Relaxed structures: Ge4TeSe3

In Ge4TeSe3, one Te atom in 4 was replaced by P, Sb or Bi. All runs used one cell of 32 atoms, in which the atoms and the lattice relaxed.

P substituting for Te in Ge4TeSe3 (R3m), 1 in 4, relaxed in PBEsol (GPAW):
{"group": "R3m", "cell": {"a": 15.694, "c": 10.059}, "sites": [["Ge", "3a", 0, 0, 0.7476], ["Ge", "9b", 0, 0.5, 0.745], ["Ge", "9b", 0.0783, 0.1565, 0.4035], ["Ge", "9b", 0.1544, 0.0772, 0.092], ["Ge", "18c", 0.0863, 0.4124, 0.416], ["P", "3a", 0, 0, 0.266], ["Se", "9b", 0.0831, 0.1661, 0.9418], ["Se", "9b", 0.1671, 0.0836, 0.6079], ["Se", "18c", 0.085, 0.4181, 0.9399], ["Te", "9b", 0.1668, 0.3336, 0.6055]]}

Sb substituting for Te in Ge4TeSe3 (R3m), 1 in 4, relaxed in PBEsol (GPAW):
{"group": "R3m", "cell": {"a": 15.825, "c": 10.169}, "sites": [["Ge", "3a", 0, 0, 0.7437], ["Ge", "9b", 0.0855, 0.1711, 0.411], ["Ge", "9b", 0.1575, 0.0787, 0.0835], ["Ge", "9b", 0.1667, 0.3335, 0.0768], ["Ge", "18c", 0.0869, 0.4132, 0.4151], ["Sb", "3a", 0, 0, 0.2702], ["Se", "9b", 0.0833, 0.1667, 0.942], ["Se", "9b", 0.1669, 0.0834, 0.6091], ["Se", "18c", 0.0005, 0.2504, 0.2749], ["Te", "9b", 0, 0.5, 0.2716]]}

Bi substituting for Te in Ge4TeSe3 (R3m), 1 in 4, relaxed in PBEsol (GPAW):
{"group": "R3m", "cell": {"a": 15.872, "c": 10.21}, "sites": [["Bi", "3a", 0, 0, 0.2737], ["Ge", "3a", 0, 0, 0.7424], ["Ge", "9b", 0.0879, 0.1757, 0.4126], ["Ge", "9b", 0.1576, 0.0788, 0.0798], ["Ge", "9b", 0.1668, 0.3337, 0.0763], ["Ge", "18c", 0.087, 0.4135, 0.4151], ["Se", "9b", 0.0835, 0.1671, 0.9412], ["Se", "9b", 0.167, 0.0835, 0.61], ["Se", "18c", 0.0009, 0.2515, 0.2757], ["Te", "9b", 0.1669, 0.3337, 0.6051]]}
